Relaxed structures: MgLa2P2

Films of MgLa2P2 were cut with (100) or (101) faces. Each has the bulk's composition, and bare surfaces. Indices refer to the conventional cell of the ordered crystal (P4/mbm). The in-plane lattice was held at the bulk's, and all atoms relaxed.

MgLa2P2 (P4/mbm), relaxed in PBEsol:
{"group": "P4/mbm", "cell": {"a": 7.656, "c": 3.987}, "sites": [["La", "4g", 0.1501, 0.6501, 0], ["Mg", "2b", 0, 0, 0.5], ["P", "4h", 0.1594, 0.3406, 0.5]]}

The (100) surface of MgLa2P2 (P4/mbm), 11.5 Å film, relaxed in r2SCAN:
15
Lattice="7.7786 0 0 0 4.0385 0 0 0 23.0971" pbc="T T F"
La 4.839 0 6.533
P 2.789 2.019 6.528
Mg 0.299 2.019 7.55
La 2.75 0 8.931
P 5.191 2.019 8.85
La 6.631 0 10.304
P 1.25 2.019 10.331
Mg 3.889 2.019 11.549
La 1.147 0 12.793
P 6.528 2.019 12.766
La 5.028 0 14.166
P 2.588 2.019 14.247
Mg 7.48 2.019 15.547
La 2.94 0 16.564
P 4.99 2.019 16.569

The (100) surface of MgLa2P2 (P4/mbm), 11.5 Å film, relaxed in PBEsol:
15
Lattice="7.6563 0 0 0 3.987 0 0 0 23.0971" pbc="T T F"
La 4.757 0 6.545
P 2.703 1.994 6.637
Mg 0.242 1.994 7.719
P 5.204 1.994 8.745
La 2.727 0 8.975
La 6.534 0 10.32
P 1.231 1.994 10.38
Mg 3.828 1.994 11.549
P 6.425 1.994 12.718
La 1.122 0 12.777
La 4.929 0 14.122
P 2.452 1.994 14.352
Mg 7.414 1.994 15.378
P 4.954 1.994 16.46
La 2.9 0 16.552

The (101) surface of MgLa2P2 (P4/mbm), 10.6 Å film, relaxed in r2SCAN:
30
Lattice="7.7786 0 0 0 8.7645 0 0 0 22.9679" pbc="T T F"
P 2.507 6.617 6.66
La 6.696 2.277 6.805
Mg 0.249 7.8 7.334
P 5.335 0.096 7.582
La 1.103 4.521 7.587
P 1.322 1.412 8.122
La 5.008 5.928 8.076
Mg 3.814 2.351 9.064
P 6.339 3.543 9.318
La 2.777 7.896 9.348
P 2.635 4.788 9.989
La 6.618 0.502 10.131
Mg 7.704 5.974 10.586
La 1.089 2.615 11.131
P 5.145 7.027 11.137
La 4.978 3.987 11.837
P 1.256 8.34 11.831
Mg 3.814 0.629 12.382
La 2.728 6.101 12.837
P 6.524 1.815 12.979
P 2.45 3.06 13.65
La 6.667 7.471 13.62
Mg 7.704 4.252 13.904
P 5.211 5.191 14.846
La 1.119 0.675 14.892
La 4.992 2.082 15.381
P 1.445 6.507 15.386
Mg 4.138 7.568 15.634
La 2.806 4.326 16.163
P 6.396 8.751 16.308

The (101) surface of MgLa2P2 (P4/mbm), 10.6 Å film, relaxed in PBEsol:
30
Lattice="7.6563 0 0 0 8.6322 0 0 0 22.9679" pbc="T T F"
P 2.483 6.526 6.72
La 6.553 2.249 6.867
Mg 0.209 7.664 7.395
P 5.2 0.091 7.637
La 1.11 4.418 7.637
P 1.27 1.381 8.177
La 4.906 5.823 8.189
Mg 3.775 2.322 9.053
P 6.302 3.52 9.37
La 2.73 7.788 9.387
P 2.623 4.735 10
La 6.525 0.512 10.149
Mg 7.597 5.866 10.592
La 1.079 2.573 11.116
P 5.061 6.912 11.132
P 1.233 8.223 11.836
La 4.907 3.93 11.852
Mg 3.769 0.637 12.376
La 2.696 5.991 12.819
P 6.451 1.768 12.968
P 2.474 2.983 13.598
La 6.558 7.347 13.581
Mg 7.603 4.181 13.915
La 1.078 0.68 14.779
P 5.098 5.122 14.79
La 4.938 2.085 15.331
P 1.372 6.413 15.331
Mg 4.037 7.471 15.573
La 2.725 4.254 16.101
P 6.311 8.609 16.248
